Relaxed structures: CoAg

Hydrostatic pressure was applied to CoAg. The atoms and the lattice relaxed at each pressure.

CoAg (R-3m), at 3 GPa, spin-polarized, relaxed in PBE (VASP):
{"group": "R-3m", "cell": {"a": 2.698, "c": 13.553}, "sites": [["Ag", "3b", 0, 0, 0.5], ["Co", "3a", 0, 0, 0]]}

CoAg (R-3m), at 6 GPa, spin-polarized, relaxed in PBE (VASP):
{"group": "R-3m", "cell": {"a": 2.683, "c": 13.434}, "sites": [["Ag", "3b", 0, 0, 0.5], ["Co", "3a", 0, 0, 0]]}

CoAg (R-3m), at 9 GPa, spin-polarized, relaxed in PBE (VASP):
{"group": "R-3m", "cell": {"a": 2.668, "c": 13.33}, "sites": [["Ag", "3b", 0, 0, 0.5], ["Co", "3a", 0, 0, 0]]}

CoAg (R-3m), at 12 GPa, spin-polarized, relaxed in PBE (VASP):
{"group": "R-3m", "cell": {"a": 2.655, "c": 13.238}, "sites": [["Ag", "3b", 0, 0, 0.5], ["Co", "3a", 0, 0, 0]]}
